Relaxed structures: ScGeNbO6

The amount of Fe in ScGeNbO6 was varied, by putting it in place of one Ge atom in cells of 72 and 36 atoms. In each cell the atoms and the lattice relaxed.

ScGeNbO6 (P42nm), relaxed in PBEsol:
{"group": "P4_2nm", "cell": {"a": 4.653, "c": 9.122}, "sites": [["Ge", "2a", 0, 0, 0.3297], ["Nb", "2a", 0, 0, 0.6672], ["O", "4c", 0.1842, 0.1842, 0.4891], ["O", "4c", 0.1959, 0.1959, 0.1765], ["O", "4c", 0.2068, 0.2068, 0.8181], ["Sc", "2a", 0, 0, 0.9997]]}

ScGeNbO6 (P42nm), relaxed in r2SCAN+rVV10:
{"group": "P4_2nm", "cell": {"a": 4.641, "c": 9.125}, "sites": [["Ge", "2a", 0, 0, 0.3296], ["Nb", "2a", 0, 0, 0.6668], ["O", "4c", 0.1839, 0.1839, 0.4883], ["O", "4c", 0.1958, 0.1958, 0.1773], ["O", "4c", 0.2081, 0.2081, 0.8184], ["Sc", "2a", 0, 0, 0.9993]]}

ScGeNbO6 (P42nm), relaxed in r2SCANh:
{"group": "P4_2nm", "cell": {"a": 4.639, "c": 9.109}, "sites": [["Ge", "2a", 0, 0, 0.3296], ["Nb", "2a", 0, 0, 0.667], ["O", "4c", 0.1833, 0.1833, 0.4883], ["O", "4c", 0.1958, 0.1958, 0.1776], ["O", "4c", 0.2078, 0.2078, 0.8179], ["Sc", "2a", 0, 0, 0.9994]]}

Fe substituting for Ge in ScGeNbO6 (P42nm), 12.5% Fe, spin-polarized, relaxed in HSE06:
{"group": "Fmm2", "cell": {"a": 13.16, "b": 13.183, "c": 18.184}, "sites": [["Fe", "4a", 0, 0, 0.1658], ["Ge", "4a", 0, 0, 0.6654], ["Ge", "8b", 0.25, 0.25, 0.1644], ["Ge", "8c", 0, 0.2488, 0.4148], ["Ge", "8d", 0.2499, 0, 0.9148], ["Nb", "4a", 0, 0, 0.3331], ["Nb", "4a", 0, 0, 0.8353], ["Nb", "8b", 0.25, 0.25, 0.3334], ["Nb", "8c", 0, 0.2492, 0.5839], ["Nb", "8d", 0.2476, 0, 0.5838], ["O", "8c", 0, 0.1432, 0.6588], ["O", "8c", 0, 0.1514, 0.8399], ["O", "8c", 0, 0.1517, 0.3373], ["O", "8c", 0, 0.1557, 0.1595], ["O", "8c", 0, 0.1569, 0.4927], ["O", "8c", 0, 0.1595, 0.9951], ["O", "8d", 0.0911, 0, 0.2434], ["O", "8d", 0.0915, 0, 0.7452], ["O", "8d", 0.0966, 0, 0.0905], ["O", "8d", 0.0986, 0, 0.5882], ["O", "8d", 0.1031, 0, 0.4082], ["O", "8d", 0.1035, 0, 0.9096], ["O", "16e", 0.1467, 0.2498, 0.4083], ["O", "16e", 0.1525, 0.2484, 0.5883], ["O", "16e", 0.1588, 0.2487, 0.7442], ["O", "16e", 0.2493, 0.0912, 0.9945], ["O", "16e", 0.2494, 0.1031, 0.1586], ["O", "16e", 0.2497, 0.0978, 0.3385], ["Sc", "4a", 0, 0, 0.002], ["Sc", "4a", 0, 0, 0.4988], ["Sc", "8b", 0.25, 0.25, 0.4997], ["Sc", "8c", 0, 0.2466, 0.7494], ["Sc", "8d", 0.248, 0, 0.7498]]}

Fe substituting for Ge in ScGeNbO6 (P42nm), 12.5% Fe, spin-polarized, relaxed in PBEsol:
{"group": "Fmm2", "cell": {"a": 13.175, "b": 13.201, "c": 18.205}, "sites": [["Fe", "4a", 0, 0, 0.1654], ["Ge", "4a", 0, 0, 0.6654], ["Ge", "8b", 0.25, 0.25, 0.1644], ["Ge", "8c", 0, 0.2487, 0.4148], ["Ge", "8d", 0.2498, 0, 0.4148], ["Nb", "4a", 0, 0, 0.332], ["Nb", "4a", 0, 0, 0.8354], ["Nb", "8b", 0.25, 0.25, 0.3333], ["Nb", "8c", 0, 0.2498, 0.5839], ["Nb", "8d", 0.2475, 0, 0.5837], ["O", "8c", 0, 0.1434, 0.659], ["O", "8c", 0, 0.1514, 0.8396], ["O", "8c", 0, 0.1516, 0.3366], ["O", "8c", 0, 0.1553, 0.1604], ["O", "8c", 0, 0.1563, 0.4929], ["O", "8c", 0, 0.1584, 0.9954], ["O", "8d", 0.0916, 0, 0.2427], ["O", "8d", 0.0921, 0, 0.7453], ["O", "8d", 0.0964, 0, 0.0911], ["O", "8d", 0.0985, 0, 0.5877], ["O", "8d", 0.1031, 0, 0.4085], ["O", "8d", 0.1035, 0, 0.9102], ["O", "16e", 0.1466, 0.2497, 0.4086], ["O", "16e", 0.1525, 0.2486, 0.5878], ["O", "16e", 0.1582, 0.2487, 0.7444], ["O", "16e", 0.2491, 0.0919, 0.9947], ["O", "16e", 0.2494, 0.1032, 0.1589], ["O", "16e", 0.2497, 0.0978, 0.338], ["Sc", "4a", 0, 0, 0.0025], ["Sc", "4a", 0, 0, 0.4983], ["Sc", "8b", 0.25, 0.25, 0.4996], ["Sc", "8c", 0, 0.2464, 0.7492], ["Sc", "8d", 0.2482, 0, 0.7498]]}

Fe substituting for Ge in ScGeNbO6 (P42nm), 12.5% Fe, spin-polarized, relaxed in r2SCAN:
{"group": "Fmm2", "cell": {"a": 13.182, "b": 13.205, "c": 18.239}, "sites": [["Fe", "4a", 0, 0, 0.1655], ["Ge", "4a", 0, 0, 0.6654], ["Ge", "8b", 0.25, 0.25, 0.1644], ["Ge", "8c", 0, 0.2487, 0.4148], ["Ge", "8d", 0.2498, 0, 0.4148], ["Nb", "4a", 0, 0, 0.3326], ["Nb", "4a", 0, 0, 0.8352], ["Nb", "8b", 0.25, 0.25, 0.3333], ["Nb", "8c", 0, 0.2495, 0.5838], ["Nb", "8d", 0.2475, 0, 0.5837], ["O", "8c", 0, 0.1429, 0.6591], ["O", "8c", 0, 0.1516, 0.8399], ["O", "8c", 0, 0.1518, 0.3373], ["O", "8c", 0, 0.1551, 0.16], ["O", "8c", 0, 0.1566, 0.4925], ["O", "8c", 0, 0.159, 0.9949], ["O", "8d", 0.0916, 0, 0.2433], ["O", "8d", 0.0918, 0, 0.7449], ["O", "8d", 0.0966, 0, 0.0905], ["O", "8d", 0.0983, 0, 0.5883], ["O", "8d", 0.1036, 0, 0.4086], ["O", "8d", 0.104, 0, 0.9099], ["O", "16e", 0.1461, 0.2498, 0.4086], ["O", "16e", 0.1526, 0.2485, 0.5883], ["O", "16e", 0.1585, 0.2487, 0.744], ["O", "16e", 0.2493, 0.0915, 0.9943], ["O", "16e", 0.2494, 0.1036, 0.1589], ["O", "16e", 0.2498, 0.0976, 0.3385], ["Sc", "4a", 0, 0, 0.0019], ["Sc", "4a", 0, 0, 0.4986], ["Sc", "8b", 0.25, 0.25, 0.4996], ["Sc", "8c", 0, 0.2465, 0.7493], ["Sc", "8d", 0.248, 0, 0.7498]]}

Fe substituting for Ge in ScGeNbO6 (P42nm), 12.5% Fe, spin-polarized, relaxed in r2SCAN+rVV10:
{"group": "Fmm2", "cell": {"a": 13.143, "b": 13.166, "c": 18.222}, "sites": [["Fe", "4a", 0, 0, 0.1656], ["Ge", "4a", 0, 0, 0.6653], ["Ge", "8b", 0.25, 0.25, 0.1644], ["Ge", "8c", 0, 0.2488, 0.4148], ["Ge", "8d", 0.2499, 0, 0.4147], ["Nb", "4a", 0, 0, 0.3326], ["Nb", "4a", 0, 0, 0.835], ["Nb", "8b", 0.25, 0.25, 0.3332], ["Nb", "8c", 0, 0.2496, 0.5837], ["Nb", "8d", 0.2478, 0, 0.5836], ["O", "8c", 0, 0.1429, 0.6592], ["O", "8c", 0, 0.1515, 0.8399], ["O", "8c", 0, 0.1518, 0.3373], ["O", "8c", 0, 0.1547, 0.1601], ["O", "8c", 0, 0.1565, 0.4926], ["O", "8c", 0, 0.1587, 0.9949], ["O", "8d", 0.0918, 0, 0.2432], ["O", "8d", 0.0919, 0, 0.7449], ["O", "8d", 0.0967, 0, 0.0905], ["O", "8d", 0.0984, 0, 0.5882], ["O", "8d", 0.1038, 0, 0.4088], ["O", "8d", 0.1042, 0, 0.91], ["O", "16e", 0.146, 0.2498, 0.4088], ["O", "16e", 0.1526, 0.2485, 0.5883], ["O", "16e", 0.1583, 0.2488, 0.744], ["O", "16e", 0.2493, 0.0917, 0.9943], ["O", "16e", 0.2494, 0.1038, 0.1591], ["O", "16e", 0.2497, 0.0977, 0.3384], ["Sc", "4a", 0, 0, 0.0017], ["Sc", "4a", 0, 0, 0.4986], ["Sc", "8b", 0.25, 0.25, 0.4995], ["Sc", "8c", 0, 0.2465, 0.7492], ["Sc", "8d", 0.2482, 0, 0.7497]]}

Fe substituting for Ge in ScGeNbO6 (P42nm), 12.5% Fe, spin-polarized, relaxed in r2SCANh:
{"group": "Fmm2", "cell": {"a": 13.14, "b": 13.162, "c": 18.194}, "sites": [["Fe", "4a", 0, 0, 0.1656], ["Ge", "4a", 0, 0, 0.6653], ["Ge", "8b", 0.25, 0.25, 0.1644], ["Ge", "8c", 0, 0.2488, 0.4148], ["Ge", "8d", 0.2499, 0, 0.4148], ["Nb", "4a", 0, 0, 0.3329], ["Nb", "4a", 0, 0, 0.8351], ["Nb", "8b", 0.25, 0.25, 0.3333], ["Nb", "8c", 0, 0.2494, 0.5838], ["Nb", "8d", 0.2477, 0, 0.5837], ["O", "8c", 0, 0.1429, 0.659], ["O", "8c", 0, 0.1515, 0.84], ["O", "8c", 0, 0.1518, 0.3375], ["O", "8c", 0, 0.155, 0.1598], ["O", "8c", 0, 0.1568, 0.4925], ["O", "8c", 0, 0.1592, 0.9948], ["O", "8d", 0.0914, 0, 0.2434], ["O", "8d", 0.0916, 0, 0.7449], ["O", "8d", 0.0967, 0, 0.0904], ["O", "8d", 0.0984, 0, 0.5884], ["O", "8d", 0.1037, 0, 0.4086], ["O", "8d", 0.104, 0, 0.9098], ["O", "16e", 0.1461, 0.2498, 0.4085], ["O", "16e", 0.1526, 0.2484, 0.5884], ["O", "16e", 0.1586, 0.2487, 0.744], ["O", "16e", 0.2494, 0.0914, 0.9943], ["O", "16e", 0.2494, 0.1036, 0.1589], ["O", "16e", 0.2497, 0.0977, 0.3386], ["Sc", "4a", 0, 0, 0.0017], ["Sc", "4a", 0, 0, 0.4988], ["Sc", "8b", 0.25, 0.25, 0.4995], ["Sc", "8c", 0, 0.2465, 0.7493], ["Sc", "8d", 0.2481, 0, 0.7497]]}

Fe substituting for Ge in ScGeNbO6 (P42nm), 25% Fe, spin-polarized, relaxed in HSE06:
36
Lattice="-4.677 4.677 0 -4.6584 -4.6584 0 4.6677 -0.0093 9.0767" pbc="T T T"
Sc -4.668 0.009 0.006
Sc 0 0 0.011
Nb -2.329 -2.329 1.524
Nb -2.339 2.338 1.537
O -3.751 -3.751 1.627
O -5.572 -0.895 1.604
O -0.907 -0.907 1.627
O -3.763 0.914 1.604
O -3.291 -1.367 2.881
O -6.044 1.386 2.881
O -1.42 1.42 2.888
O -3.257 3.257 2.888
Ge -4.668 0.009 2.987
Fe 0 0 3.014
O -5.516 -0.839 4.436
O -0.847 -0.847 4.424
O 0.847 0.847 4.424
O -3.82 0.857 4.436
Sc -2.329 -2.329 4.535
Sc -2.338 2.338 4.517
O -1.416 -3.242 6.138
O -3.242 -1.416 6.138
O 1.415 -1.415 6.145
Nb -4.668 0.009 6.059
Nb 0 0 6.072
O -1.415 1.415 6.145
O -0.958 -0.958 7.418
O -3.702 0.975 7.412
O 0.958 0.958 7.418
O -0.975 3.702 7.412
Ge -2.329 -2.329 7.539
Ge -2.338 2.338 7.524
O -1.466 -3.192 8.955
O -3.192 -1.466 8.955
O 1.488 -1.488 8.979
O -1.488 1.488 8.979

Fe substituting for Ge in ScGeNbO6 (P42nm), 25% Fe, spin-polarized, relaxed in PBEsol (doubtful):
36
Lattice="-4.6429 4.6429 0 -4.6473 -4.6473 0 4.6451 0.0022 9.0974" pbc="T T T"
Sc 0 0 0.04
Nb -2.324 -2.324 1.525
Nb -2.321 2.321 1.53
O -3.735 -3.735 1.624
O -5.556 -0.913 1.611
O -0.913 -0.913 1.624
O -3.734 0.909 1.611
O -3.284 -1.363 2.902
O -1.334 1.334 2.874
O -6.006 1.359 2.902
O -3.309 3.309 2.874
Ge -4.645 -0.002 3.004
Fe 0 0 2.994
O -0.851 -0.851 4.429
O 0.851 0.851 4.429
Sc -2.324 -2.324 4.539
O -5.504 -0.861 4.452
O -3.787 0.856 4.452
Sc -2.321 2.321 4.546
Nb 0 0 6.041
O -1.415 -3.232 6.149
O -3.232 -1.415 6.149
O 1.413 -1.413 6.145
Nb -4.645 -0.002 6.083
O -1.413 1.413 6.145
O -0.958 -0.958 7.438
O 0.958 0.958 7.438
Ge -2.324 -2.324 7.548
O -3.682 0.961 7.45
Ge -2.321 2.321 7.549
O -0.961 3.682 7.45
O -1.468 -3.179 8.999
O -3.179 -1.468 8.999
O 1.465 -1.465 8.999
O -1.465 1.465 8.999
Sc 0 0 9.083

Fe substituting for Ge in ScGeNbO6 (P42nm), 25% Fe, spin-polarized, relaxed in r2SCAN:
36
Lattice="-4.6841 4.6841 0 -4.6653 -4.6653 0 4.6747 -0.0094 9.1041" pbc="T T T"
Sc -4.675 0.009 0.002
Sc 0 0 0.01
Nb -2.333 -2.333 1.526
Nb -2.342 2.342 1.539
O -3.758 -3.758 1.633
O -5.58 -0.896 1.608
O -0.908 -0.908 1.633
O -3.77 0.914 1.608
O -3.302 -1.364 2.895
O -6.048 1.383 2.895
O -1.418 1.418 2.904
O -3.266 3.266 2.904
Ge -4.675 0.009 2.995
Fe 0 0 3.021
O -0.853 -0.853 4.435
O -5.527 -0.843 4.446
O -3.823 0.862 4.446
O 0.853 0.853 4.435
Sc -2.333 -2.333 4.549
Sc -2.342 2.342 4.528
Nb -4.675 0.009 6.074
Nb 0 0 6.084
O -1.419 -3.246 6.157
O -3.246 -1.419 6.157
O 1.418 -1.418 6.163
O -1.418 1.418 6.163
O -0.965 -0.965 7.448
O -3.703 0.981 7.441
O 0.965 0.965 7.448
O -0.981 3.703 7.441
Ge -2.342 2.342 7.545
Ge -2.333 -2.333 7.562
O -1.465 -3.201 8.98
O -3.201 -1.465 8.98
O 1.487 -1.487 9.002
O -1.487 1.487 9.002

Fe substituting for Ge in ScGeNbO6 (P42nm), 25% Fe, spin-polarized, relaxed in r2SCAN+rVV10:
36
Lattice="-4.6702 4.6702 0 -4.6513 -4.6513 0 4.6607 -0.0095 9.0953" pbc="T T T"
Sc 0 0 0.008
Nb -2.326 -2.326 1.522
Nb -2.335 2.335 1.534
O -3.746 -3.746 1.631
O -5.564 -0.893 1.606
O -0.906 -0.906 1.631
O -3.758 0.912 1.606
O -3.293 -1.358 2.895
O -6.028 1.377 2.895
O -1.411 1.411 2.904
O -3.259 3.259 2.904
Ge -4.661 0.009 2.992
Fe 0 0 3.017
O -0.852 -0.852 4.43
O -5.512 -0.842 4.441
O -3.809 0.861 4.441
O 0.852 0.852 4.43
Sc -2.326 -2.326 4.542
Sc -2.335 2.335 4.522
Nb -4.661 0.009 6.066
Nb 0 0 6.074
O -1.414 -3.237 6.15
O -3.237 -1.414 6.15
O 1.413 -1.413 6.157
O -1.413 1.413 6.157
O -0.963 -0.963 7.443
O -3.691 0.98 7.437
O 0.963 0.963 7.443
O -0.98 3.691 7.437
Ge -2.335 2.335 7.538
Ge -2.326 -2.326 7.554
O -1.459 -3.193 8.971
O -3.193 -1.459 8.971
O 1.481 -1.481 8.994
O -1.481 1.481 8.994
Sc 0 0 9.094

Fe substituting for Ge in ScGeNbO6 (P42nm), 25% Fe, spin-polarized, relaxed in r2SCANh:
36
Lattice="-4.6688 4.6688 0 -4.6509 -4.6509 0 4.6598 -0.009 9.0835" pbc="T T T"
Sc -4.66 0.009 0.003
Sc 0 0 0.007
Nb -2.325 -2.325 1.521
Nb -2.334 2.334 1.534
O -3.745 -3.745 1.628
O -5.562 -0.894 1.607
O -0.906 -0.906 1.628
O -3.757 0.911 1.607
O -3.291 -1.36 2.888
O -6.029 1.378 2.888
O -1.413 1.413 2.896
O -3.256 3.256 2.896
Ge -4.66 0.009 2.988
Fe 0 0 3.015
O -5.508 -0.839 4.435
O -0.849 -0.849 4.427
O 0.849 0.849 4.427
O -3.812 0.857 4.435
Sc -2.325 -2.325 4.536
Sc -2.334 2.334 4.518
O -1.415 -3.236 6.145
O -3.236 -1.415 6.145
Nb -4.66 0.009 6.059
Nb 0 0 6.073
O 1.413 -1.413 6.153
O -1.413 1.413 6.153
O -0.962 -0.962 7.429
O -3.691 0.978 7.423
O 0.962 0.962 7.429
O -0.978 3.691 7.423
Ge -2.325 -2.325 7.544
Ge -2.334 2.334 7.528
O -1.462 -3.189 8.958
O -3.189 -1.462 8.958
O 1.483 -1.483 8.982
O -1.483 1.483 8.982
